Relaxed structures: Ca2ZnN2

Films of Ca2ZnN2 were cut with (100) or (110) faces. Each has the bulk's composition, and bare surfaces. The in-plane lattice was held at the bulk's, and all atoms relaxed.

The (100) surface of Ca2ZnN2 (I4/mmm), 8.9 Å film, relaxed in PBEsol (GPAW):
25
Lattice="12.4604 0 0 0 3.5484 0 0 0 20.0996" pbc="T T F"
Zn 6.23 1.774 6.454
Ca 2.249 1.774 6.59
Ca 10.211 1.774 6.59
N 4.43 1.774 6.713
N 8.031 1.774 6.713
Zn 0 0 8.124
N 1.837 0 8.178
N 10.623 0 8.178
Ca 4.326 0 8.262
Ca 8.134 0 8.262
Ca 2.081 1.774 10.05
N 4.415 1.774 10.05
Zn 6.23 1.774 10.05
N 8.046 1.774 10.05
Ca 10.379 1.774 10.05
Ca 4.326 0 11.838
Ca 8.134 0 11.838
N 1.837 0 11.921
N 10.623 0 11.921
Zn 0 0 11.976
N 4.43 1.774 13.387
N 8.031 1.774 13.387
Ca 2.249 1.774 13.509
Ca 10.211 1.774 13.509
Zn 6.23 1.774 13.645

The (110) surface of Ca2ZnN2 (I4/mmm), 10.0 Å film, relaxed in PBEsol (GPAW):
20
Lattice="5.0182 0 0 -2.5091 6.2302 0 0 0 20.5303" pbc="T T F"
Zn 2.509 0 6.448
N 2.509 1.823 6.549
Ca 0 2.089 6.544
Ca 2.509 4.141 6.544
N 0 4.408 6.549
Zn 0 0 8.977
N 0 1.825 8.993
Ca 2.509 2.01 9.021
Ca 0 4.22 9.021
N 2.509 4.405 8.993
N 2.509 1.825 11.537
Ca 0 2.01 11.509
Ca 2.509 4.22 11.509
N 0 4.405 11.537
Zn 2.509 0 11.554
N 0 1.823 13.981
Ca 2.509 2.089 13.986
Ca 0 4.141 13.986
N 2.509 4.408 13.981
Zn 0 0 14.082
